Crystal record: GaScBi2 (Ama2)

GaScBi2 was derived from GaAlBi2 (I-42d) by rearranging the Al and Ga atoms into a pattern of space group Ama2, then replacing Al by Sc.

PBEsol: plane-wave DFT (GPAW), gave the structure
PET-OMAD-S: machine-learned potential, relaxed for itself

Computing times, on virtual CPUs of a shared Intel Xeon server
Method | k-points | One run
PBEsol (GPAW) | 4×4×3 | 6.5 min on 8 CPUs
HSE06 (VASP) | 2×2×2 | not given
PET-OMAD-S | n/a | under 1 s on 1 CPU
One run is the wall time to compute the 16-atom cell from scratch, at fixed geometry with those k-points, plus any analysis of its bands, orbitals and charges, which differs between methods.

An atom moved by 1.1 Å as the cell relaxed, so its bonds may not be those that it was built with. The cell's proportions changed by 63% as it relaxed.

{"space_group": "Ama2 (No. 40)", "abc_angstrom": [8.811, 10.837, 9.35], "angles": [90, 90, 90], "sites": [["Sc", "4b", 0.25, 0.2505, 0.3706], ["Sc", "4a", 0, 0, 0.5771], ["Ga", "4a", 0, 0, 0.9816], ["Ga", "4b", 0.75, 0.221, 0.2122], ["Bi", "8c", 0.0344, 0.23, 0.0919], ["Bi", "4b", 0.75, 0.0126, 0.3725], ["Bi", "4b", 0.25, 0.0248, 0.8021]]}

Formation energy (eV/atom): PET-OMAD-S gives −0.135
Volume per atom (Å³): PBEsol gives 27.90, PET-OMAD-S gives 27.81

It has no band gap in PBEsol.

At 0 K, PET-OMAD-S finds a vibration that is very soft or unstable.